Relaxed structures: Y3Sb2Se

In Y3Sb2Se, one Se atom in 4 was replaced by P, S or I. All runs used one cell of 24 atoms, in which the atoms and the lattice relaxed.

Y3Sb2Se (P-3m1), relaxed in HSE06:
{"group": "P-3m1", "cell": {"a": 4.282, "c": 10.439}, "sites": [["Sb", "2d", "1/3", "2/3", 0.1735], ["Se", "1b", 0, 0, 0.5], ["Y", "1a", 0, 0, 0], ["Y", "2d", "1/3", "2/3", 0.6582]]}

Y3Sb2Se (P-3m1), relaxed in HSE12s:
{"group": "P-3m1", "cell": {"a": 4.284, "c": 10.443}, "sites": [["Sb", "2d", "1/3", "2/3", 0.8265], ["Se", "1b", 0, 0, 0.5], ["Y", "1a", 0, 0, 0], ["Y", "2d", "1/3", "2/3", 0.3419]]}

P substituting for Se in Y3Sb2Se (P-3m1), 1 in 4, relaxed in r2SCAN:
{"group": "P-3m1", "cell": {"a": 8.566, "c": 10.486}, "sites": [["P", "1b", 0, 0, 0.5], ["Sb", "2d", "1/3", "2/3", 0.1778], ["Sb", "6i", 0.167, 0.3341, 0.8274], ["Se", "3f", 0, 0.5, 0.5], ["Y", "1a", 0, 0, 0], ["Y", "2d", "1/3", "2/3", 0.6591], ["Y", "3e", 0, 0.5, 0], ["Y", "6i", 0.1613, 0.3226, 0.3459]]}

P substituting for Se in Y3Sb2Se (P-3m1), 1 in 4, relaxed in PBEsol:
{"group": "P-3m1", "cell": {"a": 8.435, "c": 10.363}, "sites": [["P", "1b", 0, 0, 0.5], ["Sb", "2d", "1/3", "2/3", 0.1778], ["Sb", "6i", 0.167, 0.334, 0.8272], ["Se", "3f", 0, 0.5, 0.5], ["Y", "1a", 0, 0, 0], ["Y", "2d", "1/3", "2/3", 0.6564], ["Y", "3e", 0, 0.5, 0], ["Y", "6i", 0.1617, 0.3234, 0.348]]}

P substituting for Se in Y3Sb2Se (P-3m1), 1 in 4, relaxed in HSE06:
{"group": "P-3m1", "cell": {"a": 8.539, "c": 10.45}, "sites": [["P", "1b", 0, 0, 0.5], ["Sb", "2d", "1/3", "2/3", 0.178], ["Sb", "6i", 0.1671, 0.3341, 0.8274], ["Se", "3f", 0, 0.5, 0.5], ["Y", "1a", 0, 0, 0], ["Y", "2d", "1/3", "2/3", 0.659], ["Y", "3e", 0, 0.5, 0], ["Y", "6i", 0.1613, 0.3226, 0.3459]]}

S substituting for Se in Y3Sb2Se (P-3m1), 1 in 4, relaxed in r2SCAN:
{"group": "P-3m1", "cell": {"a": 8.564, "c": 10.447}, "sites": [["S", "1b", 0, 0, 0.5], ["Sb", "2d", "1/3", "2/3", 0.1769], ["Sb", "6i", 0.1667, 0.3333, 0.8262], ["Se", "3f", 0, 0.5, 0.5], ["Y", "1a", 0, 0, 0], ["Y", "2d", "1/3", "2/3", 0.6574], ["Y", "3e", 0, 0.5, 0], ["Y", "6i", 0.1636, 0.3272, 0.3452]]}

S substituting for Se in Y3Sb2Se (P-3m1), 1 in 4, relaxed in PBEsol:
{"group": "P-3m1", "cell": {"a": 8.44, "c": 10.308}, "sites": [["S", "1b", 0, 0, 0.5], ["Sb", "2d", "1/3", "2/3", 0.1774], ["Sb", "6i", 0.1667, 0.3334, 0.8262], ["Se", "3f", 0, 0.5, 0.5], ["Y", "1a", 0, 0, 0], ["Y", "2d", "1/3", "2/3", 0.6548], ["Y", "3e", 0, 0.5, 0], ["Y", "6i", 0.1632, 0.3265, 0.3479]]}

S substituting for Se in Y3Sb2Se (P-3m1), 1 in 4, relaxed in HSE06:
{"group": "P-3m1", "cell": {"a": 8.536, "c": 10.406}, "sites": [["S", "1b", 0, 0, 0.5], ["Sb", "2d", "1/3", "2/3", 0.1771], ["Sb", "6i", 0.1667, 0.3334, 0.8263], ["Se", "3f", 0, 0.5, 0.5], ["Y", "1a", 0, 0, 0], ["Y", "2d", "1/3", "2/3", 0.6569], ["Y", "3e", 0, 0.5, 0], ["Y", "6i", 0.1635, 0.327, 0.3456]]}

I substituting for Se in Y3Sb2Se (P-3m1), 1 in 4, relaxed in r2SCAN:
{"group": "P-3m1", "cell": {"a": 8.665, "c": 10.496}, "sites": [["I", "1b", 0, 0, 0.5], ["Sb", "2d", "1/3", "2/3", 0.1622], ["Sb", "6i", 0.1659, 0.3319, 0.825], ["Se", "3f", 0, 0.5, 0.5], ["Y", "1a", 0, 0, 0], ["Y", "2d", "1/3", "2/3", 0.6581], ["Y", "3e", 0, 0.5, 0], ["Y", "6i", 0.1769, 0.3538, 0.3343]]}

I substituting for Se in Y3Sb2Se (P-3m1), 1 in 4, relaxed in PBEsol:
{"group": "P-3m1", "cell": {"a": 8.546, "c": 10.34}, "sites": [["I", "1b", 0, 0, 0.5], ["Sb", "2d", "1/3", "2/3", 0.1628], ["Sb", "6i", 0.1659, 0.3318, 0.825], ["Se", "3f", 0, 0.5, 0.5], ["Y", "1a", 0, 0, 0], ["Y", "2d", "1/3", "2/3", 0.656], ["Y", "3e", 0, 0.5, 0], ["Y", "6i", 0.1764, 0.3528, 0.3372]]}

I substituting for Se in Y3Sb2Se (P-3m1), 1 in 4, relaxed in HSE06:
{"group": "P-3m1", "cell": {"a": 8.64, "c": 10.447}, "sites": [["I", "1b", 0, 0, 0.5], ["Sb", "2d", "1/3", "2/3", 0.162], ["Sb", "6i", 0.1659, 0.3317, 0.8248], ["Se", "3f", 0, 0.5, 0.5], ["Y", "1a", 0, 0, 0], ["Y", "2d", "1/3", "2/3", 0.6579], ["Y", "3e", 0, 0.5, 0], ["Y", "6i", 0.1769, 0.3539, 0.335]]}

I substituting for Se in Y3Sb2Se (P-3m1), 1 in 4, relaxed in HSE12s:
{"group": "P-3m1", "cell": {"a": 8.644, "c": 10.449}, "sites": [["I", "1b", 0, 0, 0.5], ["Sb", "2d", "1/3", "2/3", 0.1622], ["Sb", "6i", 0.1659, 0.3317, 0.8248], ["Se", "3f", 0, 0.5, 0.5], ["Y", "1a", 0, 0, 0], ["Y", "2d", "1/3", "2/3", 0.6579], ["Y", "3e", 0, 0.5, 0], ["Y", "6i", 0.1768, 0.3537, 0.3351]]}
